Relaxed structures from a DFT study of interstitial N in SiO2 (P3221)

They can include metastable forms and reference structures, such as a clean host or a free molecule. Learned potentials proposed many of the starting structures, and made any amorphous part.

A periodic cell (NO48Si24, charge -3), relaxed in r2SCAN:
73
Lattice="-4.9196 -8.521 0 -9.8392 0 0 0 0 -10.8317" pbc="T T T"
N -13.299 -8.352 -10.798
Si -13.374 -6.564 -10.82
Si -8.429 -6.264 -10.771
Si -11.095 -2.292 -10.775
O -11.916 -6.048 -10.177
O -6.962 -6.029 -10.157
O -4.526 -1.64 -10.241
O -9.688 -2.097 -10.094
O -7.088 -2.038 -9.968
Si -8.433 -1.134 -9.752
O -9.446 -6.722 -9.617
O -2.296 -2.752 -9.626
O -4.502 -6.545 -9.402
Si -10.917 -6.423 -8.989
Si -3.707 -2.289 -9.02
Si -6.008 -6.501 -8.937
O -6.568 -7.947 -8.424
O -4.486 -3.532 -8.368
O -11.305 -7.806 -8.224
O -8.62 -3.893 -8.214
O -8.51 -0.786 -8.147
O -10.893 -5.28 -7.86
O -3.507 -1.18 -7.853
O -6.096 -5.519 -7.648
Si -12.42 -8.439 -7.252
Si -9.762 -4.234 -7.245
Si -2.583 -0.005 -7.245
Si -5.221 -4.272 -7.142
O -8.416 -7.356 -6.631
O -10.726 -3.019 -6.636
O -13.292 -7.3 -6.522
O -6.166 -3.259 -6.349
O -4.096 -4.792 -6.093
O -6.723 -0.749 -6.101
O -1.683 -0.594 -6.04
O -9.248 -4.963 -5.836
Si -8.678 -6.371 -5.367
Si -3.626 -6.171 -5.393
Si -10.968 -1.997 -5.443
Si -6.211 -2.044 -5.303
O -4.725 -1.851 -4.693
O -12.082 -5.886 -4.636
O -9.617 -1.651 -4.633
O -7.306 -6.159 -4.538
O -9.748 -7.113 -4.417
O -4.765 -6.705 -4.386
O -2.222 -2.557 -4.378
O -7.193 -2.463 -4.107
Si -11.121 -6.733 -3.623
Si -3.624 -2.339 -3.61
Si -6.112 -6.55 -3.532
Si -8.641 -2.187 -3.454
O -11.802 -8.108 -3.215
O -4.008 -3.726 -2.879
O -9.194 -3.613 -2.934
O -6.447 -7.957 -2.804
O -3.484 -1.157 -2.515
O -10.678 -5.704 -2.449
O -5.976 -5.389 -2.43
O -8.591 -1.156 -2.238
Si -9.985 -4.427 -1.791
Si -12.569 -8.413 -1.652
O -13.077 -6.817 -1.658
Si -4.957 -4.357 -1.687
Si -2.553 -0.099 -1.736
O -5.855 -3.121 -1.163
O -8.336 -7.448 -1.057
O -11.056 -3.423 -1.107
O -6.169 -0.516 -1.107
O -8.924 -4.928 -0.686
O -1.743 -0.892 -0.599
O -4.217 -5.013 -0.448
Si -5.923 -1.816 -0.217

A periodic cell (NO48Si24, charge -1), relaxed in r2SCAN:
73
Lattice="-4.9196 -8.521 0 -9.8392 0 0 0 0 -10.8317" pbc="T T T"
Si -3.647 -6.277 -10.817
Si -6.106 -2.018 -10.83
O -12.033 -6.003 -10.182
O -7.081 -6.05 -10.18
O -9.59 -1.688 -10.183
O -4.658 -1.861 -10.142
O -9.572 -6.778 -9.729
O -4.652 -6.8 -9.653
O -2.19 -2.579 -9.708
O -7.154 -2.475 -9.691
Si -6.133 -6.628 -8.99
Si -11.007 -6.517 -9.046
Si -3.635 -2.408 -9.009
Si -8.598 -2.222 -9.021
O -6.729 -8.056 -8.494
O -11.528 -7.909 -8.419
O -4.121 -3.831 -8.412
O -9.185 -3.571 -8.395
O -10.951 -5.402 -7.894
O -8.484 -1.112 -7.852
O -3.558 -1.335 -7.805
N -6.089 -5.597 -7.637
Si -12.439 -8.504 -7.224
O -7.443 -5.393 -7.184
Si -5.034 -4.347 -7.157
Si -10.069 -4.233 -7.211
Si -2.68 -0.096 -7.237
O -8.577 -7.537 -6.575
O -13.349 -7.353 -6.563
O -11.047 -3.086 -6.616
O -5.89 -3.088 -6.619
O -6.565 -0.611 -6.084
O -1.665 -0.605 -6.071
O -4.026 -4.843 -5.977
O -9.295 -4.818 -5.94
Si -8.304 -6.134 -5.719
Si -6.011 -1.986 -5.456
Si -13.343 -6.251 -5.371
Si -1.165 -1.994 -5.429
O -6.907 -6.069 -4.853
O -11.85 -6.071 -4.815
O -9.518 -1.797 -4.822
O -4.575 -1.74 -4.773
O -9.284 -6.674 -4.339
O -7.029 -2.51 -4.318
O -4.477 -6.752 -4.173
O -2.126 -2.473 -4.215
Si -10.731 -6.484 -3.705
Si -8.467 -2.205 -3.663
Si -5.996 -6.543 -3.637
Si -3.595 -2.239 -3.595
O -6.51 -7.92 -2.953
O -11.292 -7.82 -2.939
O -4.132 -3.609 -2.933
O -8.928 -3.53 -2.888
O -8.349 -0.996 -2.602
O -5.997 -5.409 -2.475
O -10.791 -5.33 -2.548
O -3.545 -1.106 -2.447
Si -12.322 -8.438 -1.864
Si -7.52 -8.48 -1.825
Si -5.089 -4.265 -1.805
Si -9.924 -4.2 -1.818
O -13.317 -7.36 -1.176
O -8.448 -7.308 -1.222
O -10.903 -3.072 -1.194
O -6.048 -3.139 -1.162
O -6.553 -0.623 -0.672
O -4.181 -4.895 -0.626
O -9.051 -4.83 -0.608
O -1.745 -0.601 -0.611
Si -8.533 -6.237 -0.01
Si -1.194 -1.987 -0.002

A periodic cell (NO48Si24, charge +1), relaxed in r2SCAN:
73
Lattice="-4.9196 -8.521 0 -9.8392 0 0 0 0 -10.8317" pbc="T T T"
Si -6.078 -2.052 -10.822
O -11.933 -6.065 -10.276
O -7.02 -6.076 -10.274
O -9.444 -1.783 -10.189
O -4.599 -1.78 -10.232
O -9.477 -6.731 -9.652
O -2.086 -2.439 -9.727
O -4.519 -6.763 -9.642
O -7.012 -2.601 -9.607
Si -6.026 -6.643 -9.17
Si -10.966 -6.52 -9.06
Si -3.541 -2.212 -9.105
Si -8.481 -2.29 -8.996
O -11.476 -7.9 -8.402
O -4.002 -3.631 -8.432
O -6.552 -7.853 -8.292
O -9.046 -3.651 -8.324
O -10.984 -5.37 -7.925
N -6.07 -5.236 -7.933
O -3.517 -1.113 -7.922
O -8.394 -1.162 -7.845
O -7.21 -5.073 -7.542
Si -12.411 -8.5 -7.229
Si -7.559 -8.507 -7.182
Si -10.068 -4.256 -7.209
Si -4.85 -4.062 -7.159
O -13.386 -7.358 -6.629
O -8.53 -7.376 -6.577
O -11.002 -3.077 -6.629
O -5.8 -2.941 -6.57
O -4.077 -4.893 -6.057
O -9.254 -4.918 -5.978
O -1.728 -0.606 -6.012
O -6.568 -0.517 -6.013
Si -13.434 -6.306 -5.405
Si -8.614 -6.277 -5.382
Si -1.182 -2.004 -5.414
Si -6.022 -1.878 -5.352
O -7.116 -6.012 -4.824
O -9.544 -1.791 -4.809
O -11.992 -6.094 -4.741
O -4.596 -1.638 -4.652
O -4.66 -6.774 -4.298
O -7.07 -2.5 -4.3
O -2.167 -2.546 -4.255
O -9.53 -6.827 -4.179
Si -6.119 -6.536 -3.653
Si -8.537 -2.302 -3.651
Si -10.997 -6.575 -3.556
Si -3.592 -2.281 -3.552
O -6.645 -7.929 -3.034
O -9.04 -3.708 -3.039
O -4.173 -3.68 -3
O -11.51 -7.961 -2.918
O -6.037 -5.443 -2.466
O -8.484 -1.205 -2.464
O -10.941 -5.425 -2.419
O -3.453 -1.255 -2.316
Si -9.967 -4.273 -1.841
Si -5.096 -4.3 -1.827
Si -7.563 -0.068 -1.792
Si -2.562 -0.021 -1.797
O -13.429 -7.427 -1.184
O -8.462 -7.424 -1.167
O -6.024 -3.16 -1.164
O -10.849 -3.076 -1.211
O -9.02 -4.884 -0.673
O -4.152 -4.913 -0.658
O -6.677 -0.682 -0.587
O -1.539 -0.538 -0.642
Si -13.402 -6.282 -0.055
Si -8.527 -6.276 -0.043
Si -10.891 -1.963 -0.045

A periodic cell (NO48Si24, charge +3), relaxed in r2SCAN:
73
Lattice="-4.9196 -8.521 0 -9.8392 0 0 0 0 -10.8317" pbc="T T T"
Si -6.161 -1.871 -10.81
O -7.247 -6.422 -10.213
O -12.306 -6.043 -10.129
O -4.677 -1.642 -10.136
O -9.645 -1.666 -9.967
Si -6.313 -7.675 -9.87
O -4.807 -7.181 -9.863
O -9.79 -6.809 -9.891
O -2.238 -2.63 -9.945
O -7.12 -2.39 -9.61
Si -3.664 -2.496 -9.272
Si -11.171 -6.546 -9.112
Si -8.533 -2.152 -8.887
O -6.826 -8.492 -8.586
O -4.271 -3.837 -8.58
O -11.533 -7.913 -8.346
O -8.975 -3.625 -8.3
O -10.998 -5.344 -8.035
O -6.62 -5.19 -7.914
O -8.451 -1.099 -7.672
O -3.427 -1.859 -7.621
Si -10.001 -4.382 -7.259
N -7.164 -4.438 -7.283
Si -2.6 -0.394 -7.186
Si -12.443 -8.406 -7.104
Si -4.248 -3.39 -7.015
O -8.49 -7.769 -6.621
O -13.328 -7.161 -6.566
O -10.842 -3.295 -6.452
O -5.644 -2.792 -6.506
O -8.981 -5.231 -6.31
O -3.73 -4.529 -6.058
O -1.557 -0.798 -6.061
O -6.554 -0.42 -5.906
Si -8.514 -6.576 -5.495
Si -13.285 -6.022 -5.414
Si -10.85 -2.135 -5.322
Si -5.922 -1.743 -5.248
O -7.026 -6.263 -4.962
O -11.821 -5.921 -4.769
O -9.386 -1.824 -4.768
O -4.438 -1.585 -4.599
O -9.468 -6.878 -4.254
O -4.534 -6.406 -4.292
O -2.053 -2.592 -4.18
O -6.902 -2.446 -4.199
Si -6.023 -6.408 -3.687
Si -10.9 -6.51 -3.581
Si -8.385 -2.274 -3.581
Si -3.47 -2.281 -3.473
O -11.481 -7.886 -2.978
O -8.87 -3.7 -3.012
O -6.399 -7.798 -2.895
O -4.117 -3.604 -2.839
O -6.181 -5.213 -2.608
O -10.787 -5.386 -2.417
O -8.413 -1.164 -2.415
O -3.215 -1.234 -2.26
Si -12.461 -8.459 -1.834
Si -7.451 -8.387 -1.844
Si -9.855 -4.2 -1.848
Si -5.22 -4.19 -1.799
O -8.55 -7.334 -1.351
O -13.465 -7.296 -1.345
O -10.697 -2.894 -1.307
O -6.071 -2.975 -1.149
O -4.496 -4.955 -0.559
O -9.006 -4.793 -0.592
O -6.675 -0.467 -0.564
O -1.625 -0.332 -0.371
Si -8.704 -6.296 -0.108
Si -3.835 -6.34 -0.066
Si -10.928 -1.976 -0.032

A periodic cell (NO48Si24, charge -2, atomic moments summing to 0.7 μB), relaxed in r2SCAN:
73
Lattice="-4.9196 -8.521 0 -9.8392 0 0 0 0 -10.8317" pbc="T T T"
Si -13.377 -6.57 -10.808
Si -1.261 -2.177 -10.795
N -13.028 -8.509 -10.657
O -9.629 -1.992 -10.261
O -7.032 -5.985 -10.226
O -4.433 -1.698 -10.233
O -11.945 -6.098 -10.139
O -6.945 -2.199 -9.882
O -9.461 -6.751 -9.646
O -4.639 -6.778 -9.586
Si -8.317 -1.399 -9.59
O -2.168 -2.639 -9.544
Si -6.101 -6.517 -9.019
Si -10.897 -6.43 -8.964
Si -3.627 -2.289 -8.97
O -6.697 -7.908 -8.435
O -4.335 -3.598 -8.371
O -8.734 -3.579 -8.317
O -11.29 -7.796 -8.178
O -8.437 -0.865 -8.065
O -10.825 -5.24 -7.897
O -6.072 -5.469 -7.786
O -3.554 -1.185 -7.788
Si -9.761 -4.12 -7.295
Si -7.558 -8.506 -7.208
Si -12.4 -8.43 -7.197
Si -5.2 -4.259 -7.184
O -8.481 -7.357 -6.57
O -13.341 -7.28 -6.584
O -10.773 -3.012 -6.594
O -6.14 -3.169 -6.483
O -9.11 -4.872 -5.959
O -4.19 -4.82 -6.048
O -6.72 -0.683 -6
O -1.67 -0.551 -6.045
Si -8.636 -6.272 -5.37
Si -3.662 -6.2 -5.402
Si -1.139 -1.953 -5.424
Si -6.212 -2.056 -5.322
O -12.088 -5.933 -4.695
O -4.748 -1.882 -4.666
O -7.225 -6.086 -4.601
O -9.617 -1.619 -4.616
O -4.73 -6.788 -4.354
O -2.223 -2.505 -4.352
O -9.685 -6.894 -4.308
O -7.217 -2.544 -4.165
Si -11.124 -6.654 -3.602
Si -3.633 -2.353 -3.592
Si -6.102 -6.574 -3.55
Si -8.645 -2.239 -3.479
O -11.731 -8.043 -3.114
O -9.265 -3.643 -2.968
O -6.537 -7.982 -2.882
O -3.976 -3.771 -2.897
O -3.535 -1.197 -2.463
O -10.916 -5.603 -2.385
O -5.931 -5.454 -2.408
O -8.506 -1.251 -2.221
Si -10.097 -4.364 -1.788
Si -2.62 -0.072 -1.766
Si -4.904 -4.411 -1.702
Si -7.579 -0.004 -1.653
O -13.356 -7.081 -1.571
O -5.805 -3.187 -1.156
O -8.417 -7.394 -1.146
O -11.123 -3.3 -1.129
O -6.118 -0.595 -1.051
O -9.058 -4.897 -0.675
O -1.773 -0.77 -0.582
O -4.101 -5.018 -0.469
Si -5.83 -1.912 -0.183
Si -8.5 -6.245 0

A periodic cell (NO48Si24, atomic moments summing to 0.8 μB), relaxed in r2SCAN:
73
Lattice="-4.9196 -8.521 0 -9.8392 0 0 0 0 -10.8317" pbc="T T T"
Si -6.087 -2.054 -10.803
O -11.947 -6.069 -10.263
O -7.004 -6.119 -10.283
O -4.617 -1.815 -10.184
O -9.47 -1.708 -10.204
O -4.538 -6.836 -9.677
O -9.49 -6.74 -9.658
O -2.101 -2.43 -9.722
O -7.069 -2.563 -9.62
Si -6.02 -6.603 -9.102
Si -10.971 -6.527 -9.055
Si -3.549 -2.246 -9.054
Si -8.531 -2.255 -9.002
O -11.483 -7.912 -8.406
O -6.574 -7.913 -8.356
O -3.954 -3.664 -8.389
O -9.162 -3.59 -8.368
O -10.987 -5.393 -7.907
N -5.988 -5.32 -7.922
O -3.531 -1.134 -7.886
O -8.431 -1.137 -7.839
O -7.236 -5.21 -7.54
Si -12.42 -8.495 -7.225
Si -7.547 -8.508 -7.203
Si -10.085 -4.248 -7.217
Si -4.904 -4.164 -7.191
O -8.528 -7.406 -6.557
O -13.357 -7.332 -6.61
O -11.036 -3.097 -6.598
O -5.825 -2.989 -6.61
O -9.261 -4.894 -5.987
O -4.045 -4.838 -6.01
O -6.574 -0.553 -6.03
O -1.707 -0.602 -6.022
Si -13.424 -6.263 -5.399
Si -8.576 -6.245 -5.426
Si -1.185 -2.001 -5.411
Si -6.023 -1.931 -5.405
O -7.097 -5.98 -4.822
O -9.54 -1.805 -4.809
O -11.981 -6.081 -4.718
O -4.598 -1.684 -4.697
O -4.646 -6.767 -4.292
O -7.061 -2.52 -4.315
O -9.495 -6.781 -4.2
O -2.153 -2.51 -4.22
Si -6.11 -6.519 -3.66
Si -8.517 -2.298 -3.658
Si -10.953 -6.555 -3.564
Si -3.606 -2.272 -3.565
O -6.655 -7.906 -3.039
O -9.017 -3.684 -3.003
O -4.161 -3.666 -2.973
O -11.443 -7.952 -2.922
O -6.024 -5.433 -2.464
O -8.439 -1.178 -2.493
O -10.905 -5.416 -2.412
O -3.511 -1.207 -2.357
Si -7.52 -8.515 -1.817
Si -9.948 -4.262 -1.813
Si -5.09 -4.297 -1.807
Si -7.514 -0.05 -1.808
O -13.383 -7.408 -1.216
O -8.492 -7.394 -1.185
O -10.846 -3.072 -1.193
O -6.026 -3.162 -1.148
O -1.592 -0.546 -0.673
O -9.007 -4.871 -0.643
O -4.151 -4.921 -0.645
O -6.64 -0.676 -0.601
Si -13.418 -6.303 -0.041
Si -8.507 -6.272 -0.021
Si -10.919 -1.941 -0.04

A periodic cell (NO48Si24, charge +2, atomic moments summing to 0.8 μB), relaxed in r2SCAN:
73
Lattice="-4.9196 -8.521 0 -9.8392 0 0 0 0 -10.8317" pbc="T T T"
Si -1.161 -1.979 -10.781
O -7.182 -6.365 -10.332
O -4.714 -1.7 -10.178
O -12.226 -5.965 -10.064
Si -6.259 -7.627 -9.975
O -4.742 -7.145 -9.995
O -9.64 -1.627 -10.021
O -9.721 -6.763 -9.804
O -2.285 -2.525 -9.782
O -7.156 -2.447 -9.672
Si -3.72 -2.297 -9.081
Si -11.115 -6.519 -9.03
Si -8.563 -2.212 -8.933
O -6.717 -8.378 -8.651
O -11.575 -7.923 -8.391
O -4.238 -3.722 -8.442
O -9.093 -3.634 -8.402
O -10.932 -5.437 -7.85
O -3.645 -1.352 -7.763
O -5.705 -6.305 -7.723
O -8.435 -1.165 -7.705
N -6.137 -5.273 -7.412
Si -2.646 -0.168 -7.286
Si -9.978 -4.303 -7.224
Si -12.446 -8.468 -7.149
Si -4.827 -3.925 -6.978
O -8.363 -7.404 -6.725
O -13.373 -7.278 -6.545
O -10.918 -3.185 -6.547
O -5.807 -2.833 -6.433
O -8.966 -4.926 -6.127
O -1.66 -0.672 -6.121
O -3.986 -4.759 -5.943
O -6.54 -0.405 -5.945
Si -8.455 -6.321 -5.507
Si -10.959 -2.03 -5.421
Si -13.337 -6.207 -5.335
Si -5.98 -1.73 -5.235
O -6.96 -6.106 -4.908
O -11.865 -5.992 -4.76
O -9.505 -1.735 -4.801
O -4.535 -1.536 -4.55
O -9.41 -6.783 -4.292
O -4.531 -6.662 -4.186
O -2.124 -2.518 -4.248
O -7.011 -2.353 -4.183
Si -10.851 -6.505 -3.609
Si -6.029 -6.469 -3.628
Si -8.505 -2.162 -3.609
Si -3.528 -2.271 -3.508
O -11.36 -7.91 -2.993
O -8.97 -3.564 -2.97
O -6.541 -7.846 -2.914
O -4.145 -3.638 -2.927
O -10.81 -5.357 -2.459
O -6.108 -5.314 -2.504
O -8.496 -1.005 -2.481
O -3.29 -1.288 -2.232
Si -12.41 -8.421 -1.874
Si -7.547 -8.431 -1.821
Si -9.925 -4.165 -1.832
Si -5.175 -4.194 -1.799
O -13.282 -7.154 -1.391
O -8.638 -7.377 -1.308
O -6.082 -3 -1.206
O -10.828 -2.943 -1.211
O -4.367 -4.861 -0.558
O -9.041 -4.802 -0.627
O -6.693 -0.513 -0.608
O -1.654 -0.33 -0.399
Si -8.699 -6.279 -0.1
Si -3.708 -6.254 -0.088
Si -6.176 -1.916 -0.011

A periodic cell (NO48Si24, charge +2, atomic moments summing to 0.8 μB), relaxed in r2SCAN:
73
Lattice="-4.9196 -8.521 0 -9.8392 0 0 0 0 -10.8317" pbc="T T T"
Si -10.974 -2.05 -10.787
Si -6.017 -2.087 -10.83
O -11.708 -5.924 -10.388
O -9.46 -1.942 -10.254
O -7.007 -5.93 -10.235
O -4.55 -1.778 -10.246
O -14.205 -7.821 -9.863
O -9.376 -6.713 -9.602
O -6.984 -2.511 -9.608
O -2.111 -2.386 -9.55
N -4.633 -6.79 -9.42
Si -10.887 -6.451 -9.076
Si -8.464 -2.275 -9.021
Si -3.618 -2.209 -8.999
Si -6.422 -6.326 -8.812
O -11.518 -7.805 -8.476
O -4.132 -3.605 -8.363
O -8.948 -3.615 -8.278
O -6.86 -7.723 -8.24
O -8.479 -1.019 -7.99
O -10.914 -5.319 -7.937
O -6.113 -5.205 -7.77
O -3.706 -1.076 -7.842
Si -12.457 -8.42 -7.3
Si -10.013 -4.191 -7.208
Si -5.076 -4.101 -7.157
Si -7.765 -8.472 -7.091
O -13.411 -7.224 -6.747
O -10.995 -3.042 -6.656
O -5.987 -2.933 -6.565
O -8.702 -7.365 -6.386
O -6.711 -0.488 -6.05
O -9.162 -4.816 -5.981
O -4.188 -4.799 -6.009
O -1.823 -0.571 -6.024
Si -3.678 -6.226 -5.468
Si -1.272 -1.973 -5.45
Si -6.164 -1.856 -5.379
Si -8.613 -6.161 -5.3
O -9.659 -1.722 -4.799
O -12.068 -6.043 -4.74
O -7.114 -5.987 -4.746
O -4.729 -1.542 -4.707
O -4.671 -6.834 -4.354
O -7.197 -2.47 -4.283
O -2.284 -2.537 -4.324
O -9.555 -6.5 -4.01
Si -8.675 -2.279 -3.663
Si -3.716 -2.23 -3.65
Si -11.088 -6.613 -3.617
Si -6.099 -6.598 -3.638
O -4.352 -3.632 -3.171
O -11.447 -8.083 -3.097
O -9.309 -3.668 -3.053
O -6.646 -7.993 -3.042
O -5.942 -5.563 -2.398
O -3.524 -1.265 -2.366
O -8.558 -1.202 -2.449
O -11.252 -5.548 -2.199
Si -5.061 -4.312 -1.9
Si -7.474 -0.152 -1.907
Si -10.072 -4.286 -1.792
Si -2.562 -0.099 -1.81
O -13.102 -7.303 -1.361
O -8.391 -7.476 -1.115
O -11.051 -3.259 -1.056
O -5.978 -3.296 -1.07
Si -12.491 -5.881 -0.934
O -3.829 -4.816 -0.932
O -9.052 -4.979 -0.779
O -6.577 -0.757 -0.727
O -1.55 -0.67 -0.678
Si -8.477 -6.294 -0.049

A periodic cell (NO48Si24, charge -1), relaxed in r2SCAN:
73
Lattice="-4.9196 -8.521 0 -9.8392 0 0 0 0 -10.8317" pbc="T T T"
Si -6.101 -2.059 -10.81
Si -1.215 -1.889 -10.822
O -7.117 -6.074 -10.181
O -12.021 -5.956 -10.15
O -9.592 -1.55 -10.21
O -4.649 -1.899 -10.131
O -4.623 -6.824 -9.757
O -7.162 -2.531 -9.686
O -2.143 -2.53 -9.653
O -9.548 -6.652 -9.606
Si -6.063 -6.602 -9.071
Si -8.612 -2.166 -9.078
Si -11.02 -6.469 -8.987
Si -3.6 -2.34 -8.986
O -9.252 -3.534 -8.53
O -6.517 -8.025 -8.448
O -11.536 -7.868 -8.38
O -4.056 -3.731 -8.313
O -5.916 -5.525 -7.869
O -3.537 -1.183 -7.857
O -8.474 -1.108 -7.863
O -10.968 -5.374 -7.796
Si -9.999 -4.197 -7.268
Si -2.578 -0.024 -7.268
Si -5.002 -4.389 -7.169
Si -7.497 -0.005 -7.193
O -8.371 -7.299 -6.77
O -5.981 -3.251 -6.571
O -10.911 -3.094 -6.533
O -13.279 -7.416 -6.433
O -8.853 -4.752 -6.279
O -6.513 -0.725 -6.144
O -4.089 -4.967 -5.977
O -1.712 -0.611 -6.033
Si -8.553 -6.195 -5.596
Si -6.044 -2.09 -5.45
Si -1.15 -1.974 -5.373
Si -13.422 -6.328 -5.223
O -9.838 -6.631 -4.781
O -7.184 -6.065 -4.764
O -4.582 -1.846 -4.819
O -9.525 -1.707 -4.754
O -12.128 -6.093 -4.362
O -4.77 -6.868 -4.267
O -7.07 -2.525 -4.281
O -2.136 -2.507 -4.21
Si -6.202 -6.593 -3.597
Si -3.623 -2.33 -3.612
Si -8.509 -2.239 -3.609
Si -10.748 -6.538 -3.416
O -4.191 -3.711 -3.005
O -9.066 -3.603 -2.968
O -11.308 -7.988 -2.882
O -6.647 -7.994 -2.929
O -9.041 -6.72 -2.621
O -6.076 -5.453 -2.443
O -11.019 -5.27 -2.362
O -3.62 -1.233 -2.435
O -8.378 -1.132 -2.445
Si -7.704 -8.515 -1.811
Si -5.123 -4.31 -1.831
Si -10.009 -4.173 -1.777
Si -7.421 -0.006 -1.793
N -8.746 -7.273 -1.305
O -13.276 -7.349 -1.207
O -6.036 -3.143 -1.177
O -10.901 -2.949 -1.191
O -4.178 -4.89 -0.653
O -9.075 -4.715 -0.558
O -6.598 -0.645 -0.551
O -1.926 -0.548 -0.539
Si -13.434 -6.259 -0.035
Si -8.606 -6.163 -0.006

A periodic cell (NO108Si54, charge -3), relaxed in r2SCAN:
163
Lattice="7.3794 -4.2605 -10.8317 0 8.521 -10.8317 7.3794 4.2605 10.8317" pbc="T T T"
O 8.78 5.508 -17.422
O 5.717 3.624 -16.841
Si 6.243 2.17 -16.331
O 7.617 2.374 -15.509
O 7.688 6.048 -15.096
Si 8.652 1.902 -14.368
Si 6.229 6.241 -14.439
Si 11.117 6.268 -14.403
O 5.797 4.825 -13.81
O 10.582 4.875 -13.789
O 8.251 0.534 -13.636
O 8.728 3.094 -13.264
O 6.318 7.347 -13.269
O 11.144 7.371 -13.224
Si 4.835 4.193 -12.672
Si 9.671 4.223 -12.619
Si 7.299 -0.148 -12.495
O 6.323 1.063 -11.981
O 3.908 5.325 -12.04
O 3.732 7.945 -11.962
O 8.765 5.374 -11.937
O 5.744 3.562 -11.499
O 10.617 3.582 -11.478
O 12.973 7.818 -11.381
O 8.126 7.868 -11.427
O 8.039 -0.767 -11.242
Si 3.926 6.641 -11.076
Si 6.243 2.182 -10.835
Si 13.512 6.398 -10.807
Si 8.679 6.501 -10.78
O 5.37 6.721 -10.323
O 7.688 2.47 -10.169
O 10.119 6.806 -10.136
O 2.787 6.436 -9.964
Si 1.463 7.385 -9.777
O 5.223 1.722 -9.668
O 12.485 5.871 -9.681
O 10.144 1.73 -9.645
O 7.723 5.982 -9.584
O 7.71 -2.38 -9.464
Si 8.679 1.934 -9.012
Si 3.761 1.993 -9.035
Si 11.099 6.23 -8.982
Si 6.221 6.262 -9.048
Si 6.238 -2.222 -8.945
O 8.128 0.568 -8.381
O 5.65 4.914 -8.385
O 10.502 4.869 -8.365
O 8.131 9.185 -8.37
O 13.028 9.172 -8.333
O 1.343 7.691 -8.164
O 3.442 9.236 -8.233
O 6.252 7.42 -7.91
O 8.743 3.027 -7.813
O 3.88 3.062 -7.842
O 11.233 7.333 -7.812
O 6.189 -1.122 -7.738
Si 2.299 8.613 -7.278
Si 7.187 0.017 -7.193
Si 9.626 4.216 -7.186
Si 4.732 4.267 -7.219
Si 7.193 8.537 -7.226
Si 12.149 8.503 -7.165
O 13.795 5.479 -6.767
O 6.306 1.221 -6.595
O 11.225 1.199 -6.576
O 8.656 5.336 -6.552
O 3.791 5.388 -6.569
O 11.176 9.606 -6.498
O 6.301 9.673 -6.515
O 3.239 -0.649 -6.089
O 5.704 3.701 -6.051
O 3.048 7.841 -6.065
O 8.139 7.863 -6.103
O 8.142 -0.543 -6.008
O 10.59 3.664 -6.011
Si 3.722 -2.008 -5.372
Si 8.689 -1.936 -5.41
Si 1.218 2.277 -5.365
Si 6.15 2.294 -5.398
Si 11.12 2.274 -5.378
Si 3.662 6.503 -5.423
Si 8.621 6.488 -5.42
O 10.074 6.701 -4.767
O 5.13 6.812 -4.799
O 5.193 -1.793 -4.741
O 10.14 -1.714 -4.741
O 7.577 2.522 -4.668
O 12.53 2.464 -4.655
O 2.655 2.612 -4.711
O 12.533 5.863 -4.428
O 5.09 1.738 -4.344
O 10.053 1.748 -4.281
O 7.59 6.026 -4.274
O 2.728 5.978 -4.213
O 5.199 10.296 -4.21
O 10.081 10.297 -4.222
Si 11.152 6.179 -3.675
Si 3.635 1.917 -3.613
Si 13.599 1.932 -3.555
Si 8.632 1.996 -3.571
Si 6.128 6.272 -3.643
Si 8.653 10.607 -3.522
O 3.107 0.491 -3.172
O 10.611 4.835 -2.963
O 5.608 4.884 -3.024
O 8.075 9.183 -2.984
O 8.163 0.598 -2.92
O 13.046 0.563 -2.884
O 11.312 7.313 -2.538
O 6.235 7.366 -2.469
O 3.917 2.995 -2.426
O 8.752 3.103 -2.398
O 13.701 3.067 -2.425
O 8.72 11.652 -2.326
Si 7.208 -0.019 -1.768
Si 4.747 4.207 -1.828
Si 9.684 4.261 -1.766
Si 7.169 8.519 -1.826
Si 12.103 -0.034 -1.723
Si 2.267 0.118 -1.666
O 1.63 1.683 -1.682
O 3.807 5.34 -1.156
O 6.149 9.597 -1.199
O 11.19 1.137 -1.09
O 6.315 1.155 -1.134
O 8.765 5.419 -1.139
O 5.772 3.684 -0.684
O 8.133 7.891 -0.701
O 10.625 3.643 -0.607
N 1.578 0.164 0.023
Si 1.35 1.929 -0.013
Si 6.254 2.307 -0.002
Si 3.766 6.46 0.007
Si 8.679 6.567 0.025
Si 11.158 2.274 0.062
O 2.785 2.513 0.649
O 7.733 2.53 0.614
O 5.221 6.702 0.635
O 10.172 6.757 0.608
O 12.607 2.513 0.7
O 7.549 10.754 0.689
O 10.153 1.795 1.239
O 5.285 1.868 1.205
O 7.678 6.019 1.161
Si 8.675 2.044 1.83
Si 3.784 2.076 1.801
Si 6.238 6.296 1.84
O 10.598 4.867 2.423
O 8.462 8.732 2.445
O 5.761 4.884 2.482
O 3.816 3.22 2.954
O 8.702 3.165 2.989
O 6.212 7.394 3
Si 7.37 8.495 3.502
Si 4.779 4.308 3.62
Si 9.677 4.294 3.625
O 8.785 5.459 4.26
O 5.657 3.651 4.811
O 7.916 7.882 4.949
Si 6.215 2.292 5.468
O 7.655 2.574 6.114
O 7.598 5.848 6.541
